Sr2LaRuO6 (R-3)

The starting structure is that of Ba2LaRuO6 (R-3), with Ba replaced by Sr.

PBE: plane-wave DFT (VASP), gave the structure
HSE06@PBE: hybrid DFT (GPAW), at the PBE geometry
MACE-MPA-0: machine-learned potential, relaxed for itself
LDA: plane-wave DFT (Quantum ESPRESSO), at the PBE geometry

Computing times, on virtual CPUs of a shared server
Method | k-points | One run
PBE (VASP) | 6×6×6 | not given
LDA (Quantum ESPRESSO) | 6×6×6 | 5.6 min on 6 CPUs
HSE06@PBE (GPAW) | 3×3×3 | not given
MACE-MPA-0 | n/a | under 1 s on 1 CPU
One run is the wall time to compute the 10-atom cell from scratch, at fixed geometry with those k-points, plus any analysis of its bands, orbitals and charges, which differs between methods.

The HSE06@PBE k-mesh misses a band edge, which was reached by a step of 0.15 eV along the PBE bands. The spins were started parallel, and another order may lie lower.

The crystal is trigonal (R-3). Its primitive cell in extended XYZ format, in Å:
10
Lattice="3.0316 1.7503 4.7385 -3.0316 1.7503 4.7385 0 -3.5006 4.7385" pbc="T T T"
O 1.583 0.325 5.963
O -0.51 -1.533 5.963
O -1.073 1.208 5.963
O -1.583 -0.325 8.252
O 1.073 -1.208 8.252
O 0.51 1.533 8.252
Sr 0 0 3.749
Sr 0 0 10.467
Ru 0 0 7.108
La 0 0 0

Sr has 6 O at 2.54 to 2.74 Å; La has 6 O at 2.37 Å; Ru has 6 O at 1.98 Å.

At 0 K, MACE-MPA-0 finds no imaginary vibration in a supercell of 80 atoms.

Property | Method and value
Band gap (eV) | PBE gives 0.40, HSE06@PBE gives 2.32, LDA gives 0.09
Formation energy (eV/atom) | PBE gives −2.395, MACE-MPA-0 gives −2.518
Spin moment per atom (μB) | PBE gives 0.30, HSE06@PBE gives 0.30, LDA gives 0.30
Volume per atom (Å³) | PBE gives 15.09, MACE-MPA-0 gives 15.12
Bulk modulus (GPa) | MACE-MPA-0 gives 115

In PBE the valence edge is mainly Ru d and O p; the conduction edge is mainly Ru d.